Nb2CoZn (P4/mmm)

Nb2CoZn was built from Ti2CoZn (P4/mmm) by replacing Ti by Nb.

How was it computed?
Our DFT code relaxed the cell in r2SCAN, with our DFT code's soft PAW datasets, plane waves to 500 eV, Gaussian smearing of 0.1 eV. That geometry also served for RPA@r2SCAN (VASP). A copy was also relaxed with the hybrid HSE06 (our DFT code) and PBEsol (our DFT code).

Computing times, on virtual CPUs of a shared AMD EPYC server
Method | k-points | One run
r2SCAN (our DFT code) | 12×12×6 | 29 s on 1 CPU
r2SCAN (GPAW) | 12×12×6 | not given
PBEsol (our DFT code) | 12×12×6 | 22 s on 1 CPU
rMS-RPBEl (VASP) | 12×12×6 | not given
r2SCAN+rVV10 (our DFT code) | 12×12×6 | 34 s on 1 CPU
HSE06 (our DFT code) | 10×10×5 | 38 s on 2 CPUs
RPA@r2SCAN (VASP) | n/a | not given
One run is the wall time to compute the 4-atom cell from scratch, at fixed geometry with those k-points, plus any analysis of its bands, orbitals and charges, which differs between methods. The RPA's time for a cell covers about twenty starts of its program, on the primitive cell and several k-meshes, which count as one run.

The cell's proportions changed by 32% as it relaxed. The properties listed below are for a state with no moment on Co. The RPA's numerical error is about 5 meV per atom in a crystal with a clear gap and 15 in one without, or at times three times that, so it doesn't resolve smaller differences. Its formation energies count from magnetic elements whose own energies can be 0.1 to 0.2 eV per atom off. HSE06 tends to make a metal's bands too wide and its moments too large, so a GGA is often nearer to measurement. The density of states is a broadened average over interpolated bands, and can be 20% or more from the value at the Fermi level itself. A review of the runs doubts the formation energy from HSE06 (our DFT code), as the reference from which the result counts may be unsound.

What does the calculation predict?
Property | r2SCAN | HSE06 | PBEsol | RPA@r2SCAN
Formation energy (eV/atom) | −0.014 | 0.108 | −0.074 | −0.026
Volume per atom (Å³) | 14.86 | 14.88 | 14.57 | n/a
Bulk modulus (GPa) | n/a | 170 | 180 | n/a
Density of states at E_F (states/eV per atom) | 0.77 | 0.68 | 0.80 | n/a
Shear modulus (GPa) | n/a | 56 | 67 | n/a
Debye temperature from elasticity (K) | n/a | 347 | 376 | n/a
Highest phonon at Γ (cm⁻¹) | n/a | 252 | 220 | n/a

It has no band gap in r2SCAN, and the states at the Fermi level are mainly Nb d and Co d. It has none in HSE06 either.

What is known of its stability?
At 0 K, PBEsol finds no imaginary vibration at the zone centre.

Where are the atoms?
The crystal is tetragonal, P4/mmm (No. 123), with a = 2.789 Å, c = 7.643 Å. Its sites are Nb 2g (0, 0, 0.230); Co 1c (1/2, 1/2, 0); Zn 1d (1/2, 1/2, 1/2).